Relaxed structures: La2Ni2Ga

Films of La2Ni2Ga with (100) faces were cut to different thicknesses. Each has the bulk's composition, and bare surfaces. Indices refer to the conventional cell of the ordered crystal (Cmmm). The in-plane lattice was held at the bulk's, and all atoms relaxed.

The (100) surface of La2Ni2Ga (Cmmm), 3.9 Å film, relaxed in r2SCAN:
10
Lattice="3.9099 0 0 0 13.9323 0 0 0 14.9643" pbc="T T F"
La 0 4.632 6.025
La 0 9.3 6.025
Ni 1.955 2.321 7.297
Ni 1.955 11.611 7.297
Ga 1.955 0 7.432
Ga 1.955 6.966 7.532
Ni 1.955 4.645 7.667
Ni 1.955 9.288 7.667
La 0 2.334 8.939
La 0 11.599 8.939

The (100) surface of La2Ni2Ga (Cmmm), 3.9 Å film, relaxed in PBEsol:
10
Lattice="3.8594 0 0 0 13.6073 0 0 0 14.9643" pbc="T T F"
La 0 4.557 6.128
La 0 9.051 6.128
Ni 1.93 2.291 7.123
Ni 1.93 11.317 7.123
Ga 1.93 0 7.211
Ni 1.93 4.513 7.842
Ga 1.93 6.804 7.754
Ni 1.93 9.094 7.842
La 0 2.247 8.837
La 0 11.36 8.837

The (100) surface of La2Ni2Ga (Cmmm), 5.9 Å film, relaxed in r2SCAN:
15
Lattice="3.9099 0 0 0 13.9323 0 0 0 16.9285" pbc="T T F"
Ga 1.955 0 6.454
La 0 4.965 6.603
La 0 8.967 6.603
Ni 1.955 2.457 6.655
Ni 1.955 11.475 6.655
La 0 1.864 8.464
Ni 1.955 4.283 8.464
Ga 1.955 6.966 8.464
Ni 1.955 9.649 8.464
La 0 12.068 8.464
Ni 1.955 2.457 10.274
La 0 4.965 10.325
La 0 8.967 10.325
Ni 1.955 11.475 10.274
Ga 1.955 0 10.475

The (100) surface of La2Ni2Ga (Cmmm), 5.9 Å film, relaxed in PBEsol:
15
Lattice="3.8594 0 0 0 13.6073 0 0 0 16.9285" pbc="T T F"
Ga 1.93 0 6.467
La 0 4.837 6.586
La 0 8.77 6.586
Ni 1.93 2.46 6.659
Ni 1.93 11.147 6.659
La 0 1.825 8.464
Ni 1.93 4.238 8.464
Ga 1.93 6.804 8.464
Ni 1.93 9.369 8.464
La 0 11.783 8.464
Ni 1.93 2.46 10.269
La 0 4.837 10.343
La 0 8.77 10.343
Ni 1.93 11.147 10.269
Ga 1.93 0 10.461

The (100) surface of La2Ni2Ga (Cmmm), 7.9 Å film, relaxed in r2SCAN:
20
Lattice="3.9099 0 0 0 13.9323 0 0 0 18.8928" pbc="T T F"
La 0 4.742 6.271
La 0 9.19 6.271
Ga 1.955 0 6.699
Ni 1.955 2.377 6.931
Ni 1.955 11.555 6.931
Ga 1.955 6.966 7.903
Ni 1.955 4.507 8.06
Ni 1.955 9.425 8.06
La 0 1.864 8.697
La 0 12.069 8.697
La 0 5.103 10.196
La 0 8.83 10.196
Ni 1.955 2.459 10.833
Ni 1.955 11.473 10.833
Ga 1.955 0 10.99
Ni 1.955 4.589 11.962
Ni 1.955 9.343 11.962
Ga 1.955 6.966 12.194
La 0 2.224 12.621
La 0 11.708 12.621

The (100) surface of La2Ni2Ga (Cmmm), 7.9 Å film, relaxed in PBEsol:
20
Lattice="3.8594 0 0 0 13.6073 0 0 0 18.8928" pbc="T T F"
La 0 4.693 6.42
La 0 8.914 6.42
Ga 1.93 0 6.589
Ni 1.93 2.366 6.832
Ni 1.93 11.241 6.832
Ga 1.93 6.804 7.992
Ni 1.93 4.279 8.285
Ni 1.93 9.329 8.285
La 0 1.772 8.64
La 0 11.835 8.64
La 0 5.031 10.253
La 0 8.576 10.253
Ni 1.93 2.525 10.607
Ni 1.93 11.082 10.607
Ga 1.93 0 10.901
Ni 1.93 4.437 12.061
Ni 1.93 9.17 12.061
Ga 1.93 6.804 12.303
La 0 2.11 12.473
La 0 11.497 12.473
